Computed properties of TiV2S4Se2 (P-3m1)

This crystal was modelled from TiSn2S4Se2 (P-3m1; itself made from SnS2 by substitution) by replacing Sn by V.

We optimised the atoms and lattice with plane-wave rVV10 in the DFT code, keeping the symmetry. We then ran the hybrid HISS on the result. For comparison we relaxed it with r2SCAN+rVV10.

Computing times, on virtual CPUs of a shared AMD EPYC server
Method | k-points | One run
rVV10 | 10×10×2 | 62 s on 1 CPU
r2SCAN+rVV10 | 10×10×2 | 48 s on 1 CPU
HISS | 5×5×1 | 58 s on 2 CPUs
HSE06 | 10×10×2 | 73 s on 8 CPUs
PBEsol+DMFT (w2dynamics) | 12×12×2 | not given
One run is the wall time to compute the 9-atom cell from scratch, at fixed geometry with those k-points, plus any analysis of its bands, orbitals and charges, which differs between methods. DMFT's k-points and times are for primitive cells, which can have fewer atoms, and one run covers its bands and all the iterations of its loop.

The formation energy's elemental references include the S8 molecule. HISS is a doubly range-separated hybrid on PBE, with exact exchange only at middle range. Bulk TiV2S4Se2 was computed with parallel spins. At its relaxed geometry under rVV10, the lower of two antiparallel starts ends within 15 meV per magnetic atom, so the true order is left open. The geometry comes from the rVV10 functional, which tends to make lattice constants too large, by up to about 3%.

The crystal is trigonal (P-3m1). Its primitive cell in JSON:
{"lattice_angstrom": [[3.3804, 0.0, 0.0], [-1.6902, 2.9275, 0.0], [0.0, 0.0, 17.7159]], "species": ["S", "S", "S", "S", "Ti", "Se", "Se", "V", "V"], "fractional": [[0.3333, 0.6667, 0.0818], [0.6667, 0.3333, 0.2428], [0.3333, 0.6667, 0.7572], [0.6667, 0.3333, 0.9182], [0.0, 0.0, 0.0], [0.3333, 0.6667, 0.4111], [0.6667, 0.3333, 0.5889], [0.0, 0.0, 0.3189], [0.0, 0.0, 0.6811]]}

At 0 K, rVV10 finds no imaginary vibration at the zone centre.

Method | Formation energy (eV/atom) | Spin moment per atom (μB) | Volume per atom (Å³) | Bulk modulus (GPa)
rVV10 | −1.020 | 0.20 | 19.48 | 38
HISS | n/a | 0.26 | n/a | n/a
r2SCAN+rVV10 | −1.187 | 0.23 | 19.19 | 40

It has no band gap in rVV10, and the states at the Fermi level are mainly V d. Dynamical mean-field theory (PBEsol+DMFT in w2dynamics; U = 4.9 eV and J = 0.64 eV on V d; a static U of 3 eV on S p and 3 eV on Se p) describes the paramagnet at 600 K. Such results depend on U and J, and some true Mott insulators stay metals. The paramagnet is a Fermi liquid. It has a mass enhancement of 1.6 and no large unscreened d moment.